Hexagonal Hf4InC3 from first principles

This crystal was modelled from Hf4GaC3 (P63/mmc) by replacing Ga by In.

r2SCAN: meta-GGA DFT (VASP), gave the structure
PBEsol: plane-wave DFT (VASP), relaxed for itself
MACE-MPA-0: machine-learned potential, relaxed for itself

Computing times, on virtual CPUs of a shared Intel Xeon server
Method | k-points | One run
r2SCAN (VASP) | 11×11×1 | not given
r2SCAN (GPAW) | 11×11×1 | 3.9 min on 8 CPUs
PBEsol (VASP) | 11×11×1 | not given
OFR2 (VASP) | 11×11×1 | not given
MACE-MPA-0 | n/a | under 1 s on 1 CPU
One run is the wall time to compute the 16-atom cell from scratch, at fixed geometry with those k-points, plus any analysis of its bands, orbitals and charges, which differs between methods.

The formation energy's elemental references include diamond-cubic C. The density of states is a broadened average over interpolated bands, and can be 20% or more from the value at the Fermi level itself.

The crystal is hexagonal (P63/mmc). Its primitive cell in extended XYZ format, in Å:
16
Lattice="3.3054 0 0 -1.6527 2.8626 0 0 0 25.3644" pbc="T T T"
C 0 0 0
C 0 0 12.682
C 0 1.908 15.41
C 1.653 0.954 9.955
C 1.653 0.954 2.727
C 0 1.908 22.637
In 0 1.908 6.341
In 1.653 0.954 19.023
Hf 0 0 3.853
Hf 0 0 21.512
Hf 0 0 16.535
Hf 0 0 8.829
Hf 0 1.908 1.279
Hf 1.653 0.954 24.086
Hf 1.653 0.954 13.961
Hf 0 1.908 11.403

Property | Method and value
Formation energy (eV/atom) | r2SCAN gives −1.043, PBEsol gives −0.930, MACE-MPA-0 gives −0.901
Volume per atom (Å³) | r2SCAN gives 15.00, PBEsol gives 14.72, MACE-MPA-0 gives 15.14
Bulk modulus (GPa) | MACE-MPA-0 gives 185
Density of states within 0.4 eV of E_F (states/eV per atom) | r2SCAN gives 0.20, PBEsol gives 0.21

It has no band gap in r2SCAN, and the states at the Fermi level are mainly Hf d.

At 0 K, MACE-MPA-0 finds no imaginary vibration in a supercell of 64 atoms.